AuFeOS (R3m)

The starting structure is that of MnO (Fm-3m), with Mn replaced by equal parts of Au and Fe and half of the O replaced by S in one ordered arrangement.

The geometry is from rev-vdW-DF2 (VASP, 520 eV cutoff) under symmetry constraints. Single-point runs followed with r2SCAN (VASP).

Computing times, on virtual CPUs of a shared Intel Xeon server
Method | k-points | One run
rev-vdW-DF2 (VASP) | 16×16×16 | 2.2 min on 8 CPUs
r2SCAN (VASP) | 16×16×16 | 6.5 min on 8 CPUs
One run is the wall time to compute the 4-atom cell from scratch, at fixed geometry with those k-points, plus any analysis of its bands, orbitals and charges, which differs between methods.

A machine-learned potential finds that this structure, once disturbed, distorts and gains at least 6 meV per atom. The formation energy's elemental references include the S8 molecule. The Fermi velocity is from interpolated bands, which at times puts it 10 to 20% too low. The density of states is a broadened average over interpolated bands, and can be 20% or more from the value at the Fermi level itself. Bulk AuFeOS was computed with parallel spins. At its relaxed geometry under PBEsol, the lower of two antiparallel starts ends within 15 meV per magnetic atom, so the true order is left open. A review of the runs doubts the density of states and mean Fermi velocity, as the average over energy may be far from the value at the Fermi level itself, and can even change the other way.

The crystal is trigonal (R3m). Its primitive cell in JSON:
{"lattice_angstrom": [[-1.4324, -2.4811, 0.0], [2.8649, 0.0, 0.0], [0.0, 1.654, 8.2928]], "species": ["O", "S", "Fe", "Au"], "fractional": [[0.4328, 0.7164, 0.1493], [0.5661, 0.2831, 0.8492], [0.0204, 0.0102, 0.0307], [0.9806, 0.4903, 0.4709]]}

Formation energy (eV/atom): rev-vdW-DF2 gives −0.467
Spin moment per atom (μB): rev-vdW-DF2 gives 0.50, r2SCAN gives 0.54
Volume per atom (Å³): rev-vdW-DF2 gives 14.74
Density of states at E_F (states/eV per atom): rev-vdW-DF2 gives 0.42, r2SCAN gives 0.39
Mean Fermi velocity (10⁵ m/s): rev-vdW-DF2 gives 2.9, r2SCAN gives 3.5

It has no band gap in rev-vdW-DF2, and the states at the Fermi level are mainly Fe d.